Crystal record: Ti2MoAlC2 (P3m1)

Ti2MoAlC2 was modelled from Ti2NbAlC2 (P3m1; itself made from Ti3AlC2 by substitution) by replacing Nb by Mo.

The geometry is from r2SCAN (our DFT code, 500 eV cutoff) under symmetry constraints. Values from PBEsol (our DFT code) follow a separate relaxation.

Computing times, on virtual CPUs of a shared AMD EPYC server
Method | k-points | One run
r2SCAN (our DFT code) | 12×12×2 | 84 s on 1 CPU
PBEsol (our DFT code) | 12×12×2 | 49 s on 1 CPU
rMS-RPBEl (VASP) | 12×12×2 | not given
r2SCAN+rVV10 (VASP) | 12×12×2 | not given
HSE06 (our DFT code) | 11×11×2 | 2.2 min on 6 CPUs
HSE03 (our DFT code) | 11×11×2 | 2.4 min on 6 CPUs
One run is the wall time to compute the 12-atom cell from scratch, at fixed geometry with those k-points, plus any analysis of its bands, orbitals and charges, which differs between methods.

The formation energy's elemental references include diamond-cubic C. The resistivity is only the part that phonons cause in a perfect, ordered crystal, by the Boltzmann equation with harmonic phonons and no thermal expansion. In tests, half of 74 compounds measured 1.1 to 2 times r2SCAN's value, or 1.2 to 2.1 times PBEsol's, in part from their defects. A quarter measured more, carbides often several times as much, and a few about a third less than was computed. The mean over directions is the inverse of the mean conductivity, and is near a polycrystal's value.

The crystal is trigonal (P3m1). Its primitive cell in POSCAR format:
Ti2MoAlC2
1.0
3.0549 0 0
-1.5274 2.6456 0
0 0 18.498
C Al Ti Mo
4 2 4 2
Direct
0.3333 0.6667 0.4306
0.6667 0.3333 0.9303
0.3333 0.6667 0.0715
0.6667 0.3333 0.5688
0 0 0.7497
0 0 0.2522
0.3333 0.6667 0.8724
0.3333 0.6667 0.6275
0.6667 0.3333 0.1301
0 0 0.4972
0.6667 0.3333 0.3685
0 0 0.0012

Property | Method and value
Formation energy (eV/atom) | r2SCAN gives −0.705, PBEsol gives −0.663
Volume per atom (Å³) | r2SCAN gives 12.46, PBEsol gives 12.23
Resistivity from phonons at 300 K (mean over directions), in μΩ cm | r2SCAN gives 44.7, PBEsol gives 40.3
Bulk modulus (GPa) | PBEsol gives 189

It has no band gap in r2SCAN, and the states at the Fermi level are mainly Ti d and Mo d. It has none in HSE06 or HSE03 either.

At 0 K, r2SCAN finds no imaginary vibration in a supercell of 600 atoms.